Relaxed structures: Zn3V2O8

In Zn3V2O8, one V atom in 4 was replaced by Ag, Ir or Bi. All runs used one cell of 26 atoms, in which the atoms and the lattice relaxed.

Zn3V2O8 (Cmce), relaxed in r2SCAN+D3(BJ):
{"group": "Cmce", "cell": {"a": 6.022, "b": 11.498, "c": 8.221}, "sites": [["O", "8f", 0, 0.0002, 0.2458], ["O", "8f", 0, 0.2497, 0.2709], ["O", "16g", 0.2297, 0.1187, 0.4988], ["V", "8f", 0, 0.1224, 0.3798], ["Zn", "4a", 0, 0, 0], ["Zn", "8e", 0.25, 0.1359, 0.75]]}

Zn3V2O8 (Cmce), relaxed in revPBE0:
{"group": "Cmce", "cell": {"a": 6.152, "b": 11.617, "c": 8.295}, "sites": [["O", "8f", 0, 0.0015, 0.2442], ["O", "8f", 0, 0.2493, 0.2761], ["O", "16g", 0.2221, 0.1176, 0.497], ["V", "8f", 0, 0.1216, 0.3794], ["Zn", "4a", 0, 0, 0], ["Zn", "8e", 0.25, 0.1373, 0.75]]}

Ag substituting for V in Zn3V2O8 (Cmce), 1 in 4, spin-polarized, relaxed in r2SCAN:
26
Lattice="-6.0721 0 0 -3.0361 5.8686 -0.0137 0 0.0195 -8.3504" pbc="T T T"
O -4.433 1.376 -8.349
O -1.639 1.376 -8.349
O -7.465 4.465 -8.311
O -4.679 4.465 -8.311
Zn -3.036 5.824 -8.311
V -6.072 4.411 -7.348
O -6.072 2.931 -6.444
Zn -4.533 1.647 -6.331
Zn -1.539 1.647 -6.331
O -6.072 5.828 -6.301
O -3.036 5.872 -6.302
O -3.036 3.026 -6.099
V -3.036 4.497 -5.198
O -4.432 1.426 -4.349
O -1.641 1.426 -4.349
O -7.717 4.575 -4.207
O -4.427 4.575 -4.207
Zn -6.072 5.847 -4.223
Ag -6.072 1.429 -3.125
O -6.072 3.191 -2.171
O -3.036 0.053 -2.11
Zn -7.623 4.295 -2.059
Zn -4.522 4.295 -2.059
O -3.036 2.864 -1.896
O -3.036 5.576 -1.915
V -3.036 1.414 -0.986

Ag substituting for V in Zn3V2O8 (Cmce), 1 in 4, spin-polarized, relaxed in PBEsol:
26
Lattice="-6.0418 0 0 -3.0209 5.8528 -0.0042 0 0.006 -8.3401" pbc="T T T"
O -4.416 1.364 -8.324
O -1.625 1.364 -8.324
O -7.435 4.447 -8.296
O -4.648 4.447 -8.296
Zn -3.021 5.805 -8.294
V -6.042 4.39 -7.332
O -6.042 2.908 -6.431
Zn -4.509 1.621 -6.308
Zn -1.533 1.621 -6.308
O -6.042 5.809 -6.288
O -3.021 5.846 -6.28
O -3.021 3.005 -6.106
V -3.021 4.461 -5.176
O -4.416 1.396 -4.35
O -1.625 1.396 -4.35
O -7.667 4.52 -4.193
O -4.417 4.52 -4.193
Zn -6.042 5.833 -4.198
Ag -6.042 1.455 -3.146
O -6.042 3.17 -2.152
O -3.021 0.052 -2.1
Zn -7.586 4.294 -2.056
Zn -4.498 4.294 -2.056
O -3.021 2.864 -1.884
O -3.021 5.592 -1.917
V -3.021 1.412 -0.976

Ag substituting for V in Zn3V2O8 (Cmce), 1 in 4, spin-polarized, relaxed in r2SCAN+D3(BJ):
26
Lattice="-6.0341 0 0 -3.017 5.8282 -0.0103 0 0.0146 -8.3316" pbc="T T T"
O -4.412 1.369 -8.329
O -1.622 1.369 -8.329
O -7.428 4.426 -8.286
O -4.641 4.426 -8.286
Zn -3.017 5.783 -8.288
V -6.034 4.375 -7.326
O -6.034 2.908 -6.411
O -6.034 0.015 -6.258
Zn -4.502 1.62 -6.312
Zn -1.532 1.62 -6.312
O -6.034 5.797 -6.289
O -3.017 3.004 -6.12
V -3.017 4.448 -5.179
O -4.387 1.441 -4.338
O -1.647 1.441 -4.338
O -7.66 4.516 -4.195
O -4.408 4.516 -4.195
Zn -6.034 5.815 -4.203
Ag -6.034 1.424 -3.149
O -3.017 0.039 -2.102
O -6.034 3.135 -2.127
Zn -7.573 4.264 -2.057
Zn -4.495 4.264 -2.057
O -3.017 2.844 -1.902
O -3.017 5.557 -1.914
V -3.017 1.404 -0.984

Ag substituting for V in Zn3V2O8 (Cmce), 1 in 4, spin-polarized, relaxed in HSE06:
26
Lattice="-6.1853 0 0 -3.0927 5.9674 -0.024 0 0.0345 -8.3853" pbc="T T T"
O -7.54 4.567 -8.298
O -4.831 4.567 -8.298
Zn -3.093 5.907 -8.329
V -6.185 4.539 -7.332
Zn -4.608 1.77 -6.463
Zn -1.577 1.77 -6.463
O -6.185 3.022 -6.491
O -3.093 5.942 -6.346
O -6.185 5.974 -6.282
O -3.093 3.085 -6.059
V -3.093 4.596 -5.232
O -4.686 1.38 -4.43
O -1.499 1.38 -4.43
O -7.904 4.668 -4.251
O -4.466 4.668 -4.251
Zn -6.185 5.87 -4.261
Ag -6.185 1.426 -3.03
O -3.093 0.116 -2.182
O -6.185 3.3 -2.172
Zn -7.801 4.387 -2.039
Zn -4.57 4.387 -2.039
O -3.093 2.861 -1.918
O -3.093 5.631 -1.846
V -3.093 1.424 -1.033
O -4.478 1.369 -0.042
O -1.707 1.369 -0.042

Ag substituting for V in Zn3V2O8 (Cmce), 1 in 4, spin-polarized, relaxed in revPBE0 (doubtful: it relaxed to a cell whose proportions differ from the given one's by over 8%):
26
Lattice="-6.3529 0 0 -3.1764 6.299 -0.0586 0 0.0852 -8.2284" pbc="T T T"
O -4.564 1.535 -8.225
O -1.789 1.535 -8.225
O -7.738 4.882 -8.212
O -4.968 4.882 -8.212
Zn -3.176 6.187 -8.127
V -6.353 4.843 -7.257
Zn -4.734 2.197 -6.389
Zn -1.619 2.197 -6.389
O -6.353 3.303 -6.413
O -6.353 6.149 -6.174
O -3.176 6.181 -6.182
O -3.176 3.36 -5.948
V -3.176 4.877 -5.085
O -4.806 1.468 -4.49
O -1.547 1.468 -4.49
Zn -6.353 6.23 -4.208
O -8.134 4.947 -4.116
O -4.571 4.947 -4.116
Ag -6.353 1.262 -3.074
O -6.353 3.513 -2.27
O -3.176 0.271 -2.162
Zn -8.065 4.549 -2.018
Zn -4.641 4.549 -2.018
O -3.176 3.029 -1.833
O -3.176 5.906 -1.788
V -3.176 1.538 -0.999

Ir substituting for V in Zn3V2O8 (Cmce), 1 in 4, relaxed in r2SCAN:
26
Lattice="-6.0649 0 0 -3.0324 5.7835 0.0617 0 -0.0885 -8.2902" pbc="T T T"
Zn -6.065 -0.054 -8.283
O -7.458 4.345 -8.213
O -4.671 4.345 -8.213
V -6.065 4.284 -7.246
O -6.065 2.805 -6.354
Zn -4.53 1.502 -6.248
Zn -1.535 1.502 -6.248
O -3.032 5.692 -6.174
O -6.065 5.682 -6.144
O -3.032 2.845 -6.025
V -3.032 4.279 -5.084
O -4.548 1.25 -4.202
O -1.517 1.25 -4.202
O -7.702 4.291 -4.101
O -4.428 4.291 -4.101
Zn -6.065 5.627 -4.095
Ir -6.065 1.54 -3.219
O -3.032 0.016 -2.082
O -6.065 2.938 -2.027
Zn -7.605 4.271 -1.993
Zn -4.524 4.271 -1.993
O -3.032 5.745 -1.979
O -3.032 2.893 -1.854
V -3.032 1.416 -0.98
O -4.421 1.373 0.003
O -1.644 1.373 0.003

Ir substituting for V in Zn3V2O8 (Cmce), 1 in 4, relaxed in PBEsol:
26
Lattice="-6.0502 0 0 -3.0251 5.7746 0.0622 0 -0.0891 -8.2851" pbc="T T T"
Zn -6.05 -0.054 -8.278
O -7.444 4.342 -8.212
O -4.656 4.342 -8.212
V -6.05 4.282 -7.243
O -6.05 2.8 -6.354
Zn -4.521 1.498 -6.245
Zn -1.529 1.498 -6.245
O -3.025 5.683 -6.172
O -6.05 5.679 -6.138
O -3.025 2.835 -6.015
V -3.025 4.273 -5.079
O -4.541 1.241 -4.2
O -1.509 1.241 -4.2
O -7.678 4.278 -4.097
O -4.423 4.278 -4.097
Zn -6.05 5.611 -4.092
Ir -6.05 1.54 -3.21
O -3.025 0.016 -2.082
O -6.05 2.93 -2.013
Zn -7.587 4.27 -1.994
Zn -4.514 4.27 -1.994
O -3.025 5.735 -1.98
O -3.025 2.895 -1.853
V -3.025 1.414 -0.979
O -4.414 1.372 0.005
O -1.636 1.372 0.005

Ir substituting for V in Zn3V2O8 (Cmce), 1 in 4, relaxed in r2SCAN+D3(BJ):
26
Lattice="-6.0367 0 0 -3.0184 5.7551 0.0666 0 -0.0953 -8.2669" pbc="T T T"
Zn -6.037 -0.054 -8.265
O -7.432 4.312 -8.184
O -4.642 4.312 -8.184
V -6.037 4.255 -7.22
O -6.037 2.786 -6.317
Zn -4.507 1.486 -6.231
Zn -1.53 1.486 -6.231
O -6.037 5.653 -6.124
O -3.018 5.664 -6.147
O -3.018 2.831 -6.019
V -3.018 4.25 -5.065
O -4.515 1.244 -4.188
O -1.522 1.244 -4.188
O -7.657 4.254 -4.085
O -4.416 4.254 -4.085
Zn -6.037 5.587 -4.079
Ir -6.037 1.543 -3.224
O -3.018 0.011 -2.073
O -6.037 2.908 -1.993
Zn -7.567 4.25 -1.982
Zn -4.506 4.25 -1.982
O -3.018 5.724 -1.975
O -3.018 2.88 -1.86
V -3.018 1.411 -0.978
O -4.406 1.374 0.004
O -1.631 1.374 0.004

Ir substituting for V in Zn3V2O8 (Cmce), 1 in 4, relaxed in HSE06:
26
Lattice="-6.114 0 0 -3.057 5.795 0.063 0 -0.0903 -8.3035" pbc="T T T"
Zn -6.114 -0.053 -8.292
O -7.49 4.356 -8.215
O -4.738 4.356 -8.215
V -6.114 4.298 -7.254
O -6.114 2.816 -6.386
Zn -4.566 1.516 -6.256
Zn -1.548 1.516 -6.256
O -6.114 5.681 -6.15
O -3.057 5.692 -6.187
O -3.057 2.856 -6.012
V -3.057 4.292 -5.094
O -4.608 1.243 -4.196
O -1.506 1.243 -4.196
O -7.794 4.31 -4.118
O -4.434 4.31 -4.118
Zn -6.114 5.648 -4.1
Ir -6.114 1.527 -3.224
O -3.057 0.023 -2.083
O -6.114 2.94 -2.074
Zn -7.67 4.272 -1.994
Zn -4.558 4.272 -1.994
O -3.057 5.761 -1.98
O -3.057 2.888 -1.831
V -3.057 1.411 -0.981
O -4.43 1.368 -0.006
O -1.684 1.368 -0.006

Ir substituting for V in Zn3V2O8 (Cmce), 1 in 4, relaxed in revPBE0:
26
Lattice="-6.1634 0 0 -3.0817 5.8369 0.0566 0 -0.0814 -8.3389" pbc="T T T"
Zn -6.163 -0.054 -8.319
O -7.54 4.397 -8.256
O -4.786 4.397 -8.256
V -6.163 4.34 -7.29
O -6.163 2.848 -6.43
Zn -4.605 1.545 -6.281
Zn -1.558 1.545 -6.281
O -6.163 5.724 -6.18
O -3.082 5.736 -6.224
O -3.082 2.884 -6.032
V -3.082 4.334 -5.123
O -4.657 1.259 -4.213
O -1.506 1.259 -4.213
O -7.869 4.358 -4.144
O -4.458 4.358 -4.144
Zn -6.163 5.708 -4.123
Ir -6.163 1.522 -3.224
O -3.082 0.028 -2.095
O -6.163 2.971 -2.114
Zn -7.734 4.297 -2.01
Zn -4.592 4.297 -2.01
O -3.082 5.795 -1.987
O -3.082 2.903 -1.832
V -3.082 1.418 -0.985
O -4.457 1.373 -0.009
O -1.706 1.373 -0.009

Bi substituting for V in Zn3V2O8 (Cmce), 1 in 4, relaxed in r2SCAN:
26
Lattice="-6.1335 0 0 -3.0667 5.8647 0.0079 0 -0.0112 -8.334" pbc="T T T"
O -7.535 4.458 -8.289
O -4.732 4.458 -8.289
Zn -3.067 5.765 -8.223
V -6.133 4.394 -7.325
O -6.133 2.91 -6.431
Zn -4.568 1.634 -6.324
Zn -1.566 1.634 -6.324
O -6.133 5.785 -6.256
O -3.067 5.849 -6.226
O -3.067 3.003 -6.132
V -3.067 4.424 -5.165
O -4.467 1.454 -4.327
O -1.667 1.454 -4.327
O -7.83 4.524 -4.151
O -4.437 4.524 -4.151
Zn -6.133 5.827 -4.196
Bi -6.133 1.405 -3.241
O -3.067 0.051 -2.107
O -6.133 3.074 -2.142
Zn -7.691 4.259 -2.023
Zn -4.576 4.259 -2.023
O -3.067 5.685 -1.901
O -3.067 2.881 -1.85
V -3.067 1.407 -0.968
O -4.471 1.351 0.001
O -1.663 1.351 0.001

Bi substituting for V in Zn3V2O8 (Cmce), 1 in 4, relaxed in PBEsol:
26
Lattice="-6.124 0 0 -3.062 5.8515 0.0002 0 -0.0003 -8.3333" pbc="T T T"
O -4.466 1.342 -8.33
O -1.657 1.342 -8.33
O -7.527 4.459 -8.296
O -4.721 4.459 -8.296
Zn -3.062 5.761 -8.228
V -6.124 4.395 -7.332
O -6.124 2.909 -6.439
Zn -4.561 1.638 -6.326
Zn -1.563 1.638 -6.326
O -6.124 5.785 -6.261
O -6.124 0.001 -6.233
O -3.062 3.004 -6.136
V -3.062 4.429 -5.171
O -4.444 1.476 -4.333
O -1.68 1.476 -4.333
O -7.816 4.534 -4.155
O -4.431 4.534 -4.155
Zn -6.124 5.826 -4.202
Bi -6.124 1.387 -3.251
O -3.062 0.044 -2.11
O -6.124 3.064 -2.141
Zn -7.677 4.244 -2.031
Zn -4.571 4.244 -2.031
O -3.062 5.656 -1.901
O -3.062 2.872 -1.849
V -3.062 1.397 -0.967

Bi substituting for V in Zn3V2O8 (Cmce), 1 in 4, relaxed in r2SCAN+D3(BJ):
26
Lattice="-6.1028 0 0 -3.0514 5.8368 0.0115 0 -0.0162 -8.3123" pbc="T T T"
O -7.504 4.427 -8.261
O -4.701 4.427 -8.261
Zn -3.051 5.739 -8.2
V -6.103 4.367 -7.3
O -6.103 2.893 -6.396
Zn -4.543 1.616 -6.307
Zn -1.559 1.616 -6.307
O 0 -0.012 -6.212
O -6.103 5.763 -6.24
O -3.051 2.989 -6.13
V -3.051 4.396 -5.15
O -4.435 1.451 -4.313
O -1.668 1.451 -4.313
Zn -6.103 5.787 -4.182
O -7.782 4.491 -4.139
O -4.424 4.491 -4.139
Bi -6.103 1.404 -3.235
O -3.051 0.041 -2.099
O -6.103 3.053 -2.115
Zn -7.651 4.242 -2.014
Zn -4.554 4.242 -2.014
O -3.051 2.865 -1.857
O -3.051 5.658 -1.899
V -3.051 1.401 -0.968
O -4.457 1.35 -0.002
O -1.646 1.35 -0.002

Bi substituting for V in Zn3V2O8 (Cmce), 1 in 4, relaxed in HSE06:
26
Lattice="-6.187 0 0 -3.0935 5.8845 0.003 0 -0.0044 -8.3262" pbc="T T T"
O -7.575 4.487 -8.285
O -4.799 4.487 -8.285
Zn -3.094 5.774 -8.215
V -6.187 4.426 -7.326
O -6.187 2.94 -6.454
Zn -4.613 1.674 -6.317
Zn -1.574 1.674 -6.317
O -6.187 5.789 -6.251
O -3.094 5.861 -6.225
O -3.094 3.026 -6.099
V -3.094 4.454 -5.162
O -4.541 1.452 -4.312
O -1.646 1.452 -4.312
O -7.928 4.554 -4.156
O -4.447 4.554 -4.156
Zn -6.187 5.873 -4.192
Bi -6.187 1.386 -3.233
O -6.187 3.066 -2.186
O -3.094 0.068 -2.103
Zn -7.759 4.25 -2.03
Zn -4.616 4.25 -2.03
O -3.094 5.717 -1.909
O -3.094 2.885 -1.826
V -3.094 1.408 -0.967
O -4.481 1.351 -0.005
O -1.706 1.351 -0.005

Bi substituting for V in Zn3V2O8 (Cmce), 1 in 4, relaxed in revPBE0:
26
Lattice="-6.2479 0 0 -3.124 5.9362 0.0002 0 -0.0004 -8.3401" pbc="T T T"
O -7.64 4.534 -8.306
O -4.856 4.534 -8.306
Zn -3.124 5.809 -8.226
V -6.248 4.471 -7.344
O -6.248 2.975 -6.477
Zn -4.662 1.717 -6.331
Zn -1.586 1.717 -6.331
O -6.248 5.824 -6.259
O -3.124 5.903 -6.24
O -3.124 3.058 -6.1
V -3.124 4.498 -5.17
O -4.601 1.46 -4.322
O -1.647 1.46 -4.322
Zn -3.124 0.007 -4.2
O -8.017 4.598 -4.162
O -4.479 4.598 -4.162
Bi -6.248 1.39 -3.234
O -6.248 3.09 -2.206
O -3.124 0.083 -2.11
Zn -7.837 4.273 -2.04
Zn -4.659 4.273 -2.04
O -3.124 5.769 -1.91
O -3.124 2.91 -1.821
V -3.124 1.422 -0.967
O -4.512 1.363 -0.002
O -1.736 1.363 -0.002
